Relaxed structures: LiLa2ReO6

One point defect at a time was put into LiLa2ReO6: O vacancy (site 2 of 3); Li-on-La antisite; Re vacancy. The perfect cell has 40 atoms. Its lattice was held, and the atoms relaxed.

A neutral O vacancy (site 2 of 3) in LiLa2ReO6 (P21/c), 40-atom cell, spin-polarized, relaxed in r2SCAN:
39
Lattice="5.6052 5.7146 0.007 -5.6052 5.7146 -0.007 -5.5071 0 7.8031" pbc="T T T"
Re -2.808 2.885 0.017
Li -0.032 5.724 0.008
O -1.73 4.466 0.329
O -1.244 7.432 0.323
O -1.181 1.741 0.37
O 3.871 4.481 0.381
O -3.29 8.364 1.846
O -3.256 2.772 1.889
La -0.062 8.895 1.926
La -0.042 3.154 1.957
O -5.067 5.631 2.009
O 0.492 5.561 1.954
La 2.857 6.008 1.989
La -2.655 5.969 2.072
O -1.037 7.38 3.523
O -0.996 1.6 3.584
O -1.558 4.575 3.629
O -1.574 10.313 3.572
Li -2.755 2.844 3.929
Re -5.534 5.723 3.903
Re 0.079 5.733 3.904
Li -2.776 8.569 3.88
O -3.899 1.146 4.226
O -4.459 4.122 4.22
O -3.892 6.819 4.289
O -4.426 9.801 4.264
La -5.579 2.639 5.768
La -8.425 5.404 5.756
O -6.012 5.781 5.784
La -5.407 8.286 5.843
O -2.228 2.932 5.925
La -2.697 5.432 5.861
O -0.33 5.952 5.866
O -2.303 8.709 5.915
O -4.294 3.875 7.441
O -4.31 9.773 7.44
O -3.783 6.998 7.454
Li -0.075 5.634 7.808
Re -8.334 8.5 7.774

A neutral O vacancy (site 2 of 3) in LiLa2ReO6 (P21/c), 40-atom cell, spin-polarized, relaxed in PBEsol:
39
Lattice="5.5197 5.6695 -0.01 -5.5197 5.6695 0.01 -5.4469 0 7.8236" pbc="T T T"
Li -0.02 5.664 0.009
O -1.159 1.73 0.329
O -1.192 7.367 0.348
O -1.699 4.469 0.353
O 3.806 4.452 0.357
O -3.197 2.743 1.908
La -0.061 3.131 1.937
O -3.248 8.308 1.893
La -0.041 8.837 1.916
O 0.479 5.528 2.004
O -5.014 5.584 1.985
La 2.829 5.993 1.962
La -2.641 5.93 2.057
O -1.005 7.298 3.536
O -1.01 1.612 3.56
O -1.552 10.227 3.572
O -1.539 4.559 3.654
Li -2.717 2.824 3.934
Re -5.464 5.678 3.906
Re 0.067 5.685 3.922
Li -2.75 8.508 3.891
O -3.852 1.117 4.236
O -4.382 4.072 4.239
O -3.859 6.769 4.29
O -4.398 9.743 4.301
La -5.499 2.637 5.8
La -8.279 5.364 5.823
O -5.927 5.732 5.817
O -0.339 5.891 5.848
O -2.238 2.886 5.932
La -2.721 5.351 5.884
La -5.36 8.173 5.886
O -2.289 8.656 5.891
O -4.289 3.871 7.471
O -3.761 6.898 7.455
O -4.276 9.686 7.464
Re -8.213 2.859 7.827
Li -0.073 5.601 7.807
Re -8.231 8.444 7.826

A neutral Li-on-La antisite in LiLa2ReO6 (P21/c), 40-atom cell, spin-polarized, relaxed in r2SCAN:
40
Lattice="5.6052 5.7146 0.007 -5.6052 5.7146 -0.007 -5.5071 0 7.8031" pbc="T T T"
Re -2.739 2.902 0.039
Li -0.017 5.563 0.023
Re 2.718 2.895 0.053
O -1.831 4.574 0.232
O -1.232 1.788 0.379
O 3.83 4.475 0.404
O -1.301 7.485 0.394
O -3.428 8.406 1.77
Li 0.105 2.106 1.89
La -0.02 8.889 1.935
O -3.27 2.855 1.956
O -5.083 5.674 1.987
La -2.672 5.927 2.004
La 2.903 6.104 2.015
O 0.415 5.623 2.079
O -1.022 1.587 3.538
O -1.042 7.311 3.515
O -1.574 10.309 3.515
Li -2.593 2.945 3.825
O -1.585 4.673 3.756
Re -5.558 5.742 3.892
Re 0.058 5.662 3.854
Li -2.773 8.555 3.933
O -3.977 1.095 4.191
O -4.467 4.16 4.224
O -3.938 6.868 4.269
O -4.455 9.893 4.351
O -0.367 5.912 5.74
La -5.484 2.623 5.828
La -8.391 5.421 5.824
O -6 5.835 5.779
La -2.77 5.523 5.854
La -5.436 8.274 5.86
O -2.221 8.674 5.888
O -2.22 2.971 6.02
O -4.215 4.082 7.324
O -9.444 7.022 7.365
O -3.794 7.046 7.525
O -4.296 9.682 7.454
Li -11.056 5.737 7.765

A neutral Li-on-La antisite in LiLa2ReO6 (P21/c), 40-atom cell, spin-polarized, relaxed in PBEsol:
40
Lattice="5.5197 5.6695 -0.01 -5.5197 5.6695 0.01 -5.4469 0 7.8236" pbc="T T T"
Re -2.707 2.877 0.042
Re 2.693 2.865 0.04
Li -0.006 5.547 0.042
O -1.794 4.539 0.221
O -1.185 1.791 0.377
O 3.802 4.452 0.418
O -1.235 7.419 0.367
O -3.334 8.311 1.836
Li 0.151 2.118 1.864
O -3.207 2.826 1.919
La -0.047 8.823 1.939
O -4.999 5.602 1.998
La -2.617 5.914 1.984
La 2.809 6.02 1.974
O 0.409 5.636 2.054
O -1.027 1.564 3.507
O -1.544 10.234 3.54
O -1.04 7.286 3.555
O -1.585 4.646 3.746
Li -2.599 2.893 3.86
Re 0.037 5.645 3.873
Re -5.489 5.699 3.903
Li -2.792 8.506 3.879
O -3.915 1.124 4.21
O -4.426 4.112 4.266
O -3.912 6.794 4.27
O -4.398 9.814 4.353
O -5.933 5.808 5.806
O -0.379 5.85 5.79
La -5.409 2.576 5.875
La -8.292 5.397 5.861
La -2.741 5.425 5.87
La -5.39 8.207 5.892
O -2.252 8.605 5.93
O -2.199 2.971 5.982
O -4.187 4.044 7.367
O -9.316 6.945 7.409
O -3.735 6.955 7.536
O -4.276 9.594 7.489
Li -10.944 5.675 7.817

A neutral Re vacancy in LiLa2ReO6 (P21/c), 40-atom cell, spin-polarized, relaxed in r2SCAN:
{"group": "P-1", "cell": {"a": 8.005, "b": 8.005, "c": 9.551, "alpha": 113.77, "beta": 113.77, "gamma": 91.11}, "sites": [["La", "2i", 0.1019, 0.1399, 0.7539], ["La", "2i", 0.1296, 0.6967, 0.7653], ["La", "2i", 0.4134, 0.8734, 0.2212], ["La", "2i", 0.4228, 0.3124, 0.2141], ["Li", "1a", 0, 0, 0], ["Li", "1e", 0.5, 0.5, 0], ["Li", "2i", 0.2497, 0.7355, 0.4769], ["O", "2i", 0.015, 0.1793, 0.4637], ["O", "2i", 0.0555, 0.5865, 0.2336], ["O", "2i", 0.0743, 0.7495, 0.0411], ["O", "2i", 0.179, 0.1811, 0.2668], ["O", "2i", 0.2078, 0.0299, 0.9551], ["O", "2i", 0.2226, 0.4908, 0.5425], ["O", "2i", 0.2432, 0.4652, 0.043], ["O", "2i", 0.2829, 0.9976, 0.4494], ["O", "2i", 0.3436, 0.304, 0.735], ["O", "2i", 0.3853, 0.8829, 0.7221], ["O", "2i", 0.4197, 0.7048, 0.9536], ["O", "2i", 0.4889, 0.6725, 0.4472], ["Re", "1c", 0, 0.5, 0], ["Re", "2i", 0.2685, 0.2497, 0.5009]]}

A neutral Re vacancy in LiLa2ReO6 (P21/c), 40-atom cell, spin-polarized, relaxed in PBEsol:
{"group": "P-1", "cell": {"a": 7.913, "b": 7.913, "c": 9.533, "alpha": 113.55, "beta": 113.55, "gamma": 91.53}, "sites": [["La", "2i", 0.1007, 0.142, 0.7534], ["La", "2i", 0.1314, 0.7004, 0.7673], ["La", "2i", 0.4144, 0.871, 0.2235], ["La", "2i", 0.4222, 0.312, 0.2125], ["Li", "1a", 0, 0, 0], ["Li", "1e", 0.5, 0.5, 0], ["Li", "2i", 0.2471, 0.734, 0.4791], ["O", "2i", 0.0117, 0.1781, 0.4636], ["O", "2i", 0.054, 0.5845, 0.2326], ["O", "2i", 0.0756, 0.7528, 0.0427], ["O", "2i", 0.1779, 0.1828, 0.2664], ["O", "2i", 0.2083, 0.0332, 0.9548], ["O", "2i", 0.2221, 0.4945, 0.5437], ["O", "2i", 0.2469, 0.4662, 0.0438], ["O", "2i", 0.2824, 0.9958, 0.4486], ["O", "2i", 0.344, 0.3066, 0.7352], ["O", "2i", 0.3847, 0.8846, 0.7247], ["O", "2i", 0.4198, 0.7076, 0.9558], ["O", "2i", 0.4857, 0.6703, 0.447], ["Re", "1c", 0, 0.5, 0], ["Re", "2i", 0.2677, 0.251, 0.5006]]}
